Crystal record: Mg3Zn3S2Se3Te (Pm)

Mg3Zn3S2Se3Te was built from Zn6S2Se3Te (Pm; itself made from Zn2SSe by substitution) by replacing 50% of the Zn by Mg in an ordered pattern.

Structure relaxed by r2SCAN in the program VASP. Also run on that structure: the hybrid HSE06@PBE (GPAW). Relaxed separately: PBEsol (VASP).

Computing times, on virtual CPUs of a shared Intel Xeon server
Method | k-points | One run
r2SCAN (VASP) | 4×7×3 | not given
PBEsol (VASP) | 4×7×3 | not given
LAK (VASP) | 4×7×3 | not given
HSE06@PBE (GPAW) | 2×4×2 | 3.1 min on 4 CPUs
One run is the wall time to compute the 12-atom cell from scratch, at fixed geometry with those k-points, plus any analysis of its bands, orbitals and charges, which differs between methods.

Spin-orbit coupling is left out of the properties listed below, though the crystal holds Te. The formation energy's elemental references include the S8 molecule.

data_Mg3Zn3S2Se3Te
_symmetry_space_group_name_H-M 'Pm'
_symmetry_Int_Tables_number 6
_cell_length_a 7.102
_cell_length_b 4.087
_cell_length_c 10.024
_cell_angle_alpha 90
_cell_angle_beta 90.32
_cell_angle_gamma 90
loop_
_atom_site_label
_atom_site_fract_x
_atom_site_fract_y
_atom_site_fract_z
S1 0.5143 0.5 0.497
S2 0.8375 0.5 0.8296
Zn1 0.5114 0.5 0.2609
Mg1 0.9789 0 0.2674
Zn2 0.8216 0.5 0.5942
Mg2 0.3476 0 0.571
Zn3 0.1601 0.5 0.8949
Mg3 0.6782 0 0.9125
Se1 0.655 0 0.1695
Se2 0.9889 0 0.5191
Se3 0.3334 0 0.8252
Te1 0.1731 0.5 0.1587

At 0 K, the machine-learned potential MACE-MPA-0 finds no imaginary vibration in a supercell of 24 atoms. Its r2SCAN energy of mixing from Zn6S2Se3Te and Mg6S2Se3Te in the Pm structure is +14 meV/atom.

Property | r2SCAN | HSE06@PBE | PBEsol
Band gap (eV) | 1.73 | 2.01 | 1.10
Formation energy (eV/atom) | −1.112 | n/a | −0.904
Volume per atom (Å³) | 24.24 | n/a | 23.99
Harmonic-mean electron mass (m_e) | 0.190 | n/a | 0.155

In r2SCAN the gap is direct; the valence edge is mainly Te p.